Relaxed structures: InI

In a sheet of InI, a fraction x of the In atoms was replaced by Tl. Every composition used one cell of 12 atoms with 6 of these sites, and the atoms and the in-plane lattice relaxed.

A sheet of TlIn2I3, relaxed in PBE (GPAW):
12
Lattice="4.9691 4.9691 0 -9.9278 4.9587 0 0 0 16.4523" pbc="T T F"
In -3.718 2.476 6.512
In 1.245 2.482 6.507
Tl -3.725 7.452 6.517
I 3.714 4.982 6.623
I -6.206 4.964 6.698
I -1.226 4.952 6.703
I -3.735 2.493 9.749
I 1.246 2.481 9.754
I -3.706 7.433 9.83
In -6.206 4.963 9.945
In -1.242 4.969 9.94
Tl 3.734 4.962 9.935

A sheet of TlIn2I3, relaxed in LDA (CP2K):
12
Lattice="4.7369 4.7369 0 -9.4657 4.7288 0 0 0 16.4523" pbc="T T F"
In -3.552 2.368 6.508
In 1.191 2.362 6.482
Tl -3.551 7.104 6.486
I -5.917 4.732 6.827
I -1.164 4.717 6.806
I 3.537 4.752 6.757
I -3.566 2.382 9.646
I 1.187 2.366 9.626
I -3.53 7.083 9.696
In -1.178 4.731 9.944
In -5.921 4.737 9.97
Tl 3.558 4.731 9.966

A sheet of TlInI2, relaxed in PBE (GPAW):
12
Lattice="4.9803 4.9803 0 -9.9498 4.9695 0 0 0 16.4563" pbc="T T F"
Tl -3.728 2.483 6.525
In 1.246 2.489 6.508
Tl -3.73 7.465 6.525
I 3.736 4.979 6.603
I -6.229 4.984 6.683
I -1.229 4.964 6.683
I 1.246 2.489 9.748
I -3.745 2.5 9.831
I -3.713 7.448 9.831
In -6.212 4.967 9.939
In -1.246 4.981 9.939
Tl 3.736 4.979 9.923

A sheet of TlInI2, relaxed in LDA (CP2K):
12
Lattice="4.7477 4.7477 0 -9.4868 4.739 0 0 0 16.4563" pbc="T T F"
Tl -3.56 2.373 6.498
In 1.188 2.373 6.487
Tl -3.552 7.113 6.498
I 3.562 4.747 6.737
I -1.167 4.727 6.812
I -5.945 4.758 6.812
I 1.188 2.373 9.625
I -3.575 2.388 9.701
I -3.537 7.097 9.701
Tl 3.562 4.747 9.949
In -5.929 4.742 9.959
In -1.182 4.743 9.959

A sheet of Tl5InI6, relaxed in PBE (GPAW):
12
Lattice="5.0004 5.0004 0 -9.9913 4.9909 0 0 0 16.4643" pbc="T T F"
In -3.746 2.496 6.525
Tl 1.253 2.498 6.552
I -6.233 4.983 6.607
I -1.246 4.996 6.614
I 3.741 5.01 6.607
Tl -3.745 7.495 6.552
I -3.746 2.496 9.784
I 1.252 2.498 9.886
Tl -6.249 4.998 9.926
Tl -1.246 4.996 9.922
Tl 3.756 4.994 9.926
I -3.744 7.495 9.886

A sheet of Tl5InI6, relaxed in LDA (CP2K):
12
Lattice="4.7704 4.7704 0 -9.5327 4.7623 0 0 0 16.4643" pbc="T T F"
In -3.574 2.382 6.512
Tl 1.199 2.379 6.515
Tl -3.577 7.155 6.515
I -1.189 4.767 6.738
I -5.942 4.749 6.756
I 3.563 4.785 6.756
I -3.574 2.382 9.66
I 1.195 2.383 9.733
I -3.573 7.151 9.733
Tl -1.189 4.767 9.94
Tl -5.96 4.767 9.964
Tl 3.581 4.767 9.964
